Trigonal Mg2CdHg3O6 from first principles

Mg2CdHg3O6 was modelled from Mg2CdZn3O6 (P3m1; itself made from MgZn2O3 by substitution) by replacing Zn by Hg.

VASP relaxed the cell in PBE, with PBE PAW potentials (O, Mg, Cd, Hg), a 520 eV cutoff, Gaussian smearing of 0.1 eV. A copy was also relaxed with the machine-learned potential PET-OMat-S.

Computing times, on virtual CPUs of a shared server
Method | k-points | One run
PBE (VASP) | 11×11×2 | 1.7 min on 2 CPUs
r2SCAN (VASP) | 11×11×2 | 9.3 min on 4 CPUs
PET-OMat-S | n/a | under 1 s on 1 CPU
One run is the wall time to compute the 12-atom cell from scratch, at fixed geometry with those k-points, plus any analysis of its bands, orbitals and charges, which differs between methods.

A machine-learned potential finds that this structure, once disturbed, distorts and gains at least 101 meV per atom. The density of states is a broadened average over interpolated bands, and can be 20% or more from the value at the Fermi level itself. The orbitals' densities at the program's own Fermi level add up to more than the PBE density of states. Two such values in three are over 10% too low, and some by half.

data_Mg2CdHg3O6
_symmetry_space_group_name_H-M 'P3m1'
_symmetry_Int_Tables_number 156
_cell_length_a 3.273
_cell_length_b 3.273
_cell_length_c 16.753
_cell_angle_alpha 90
_cell_angle_beta 90
_cell_angle_gamma 120
loop_
_atom_site_label
_atom_site_fract_x
_atom_site_fract_y
_atom_site_fract_z
O1 0.6667 0.3333 0.9368
O2 0 0 0.5609
O3 0.3333 0.6667 0.7489
O4 0.6667 0.3333 0.4279
O5 0 0 0.0677
O6 0.3333 0.6667 0.2571
Mg1 0.3333 0.6667 0.0023
Mg2 0.3333 0.6667 0.4962
Hg1 0.6667 0.3333 0.6572
Hg2 0 0 0.8409
Hg3 0.6667 0.3333 0.1636
Cd1 0 0 0.3405

Property | PBE | PET-OMat-S
Formation energy (eV/atom) | −1.075 | n/a
Volume per atom (Å³) | 12.95 | 12.96
Density of states within 0.4 eV of E_F (states/eV per atom) | 0.07 | n/a

It has no band gap in PBE, and the states at the Fermi level are mainly O p.

At 0 K, PET-OMat-S finds it unstable, with imaginary vibration at the zone centre (down to 114i cm⁻¹).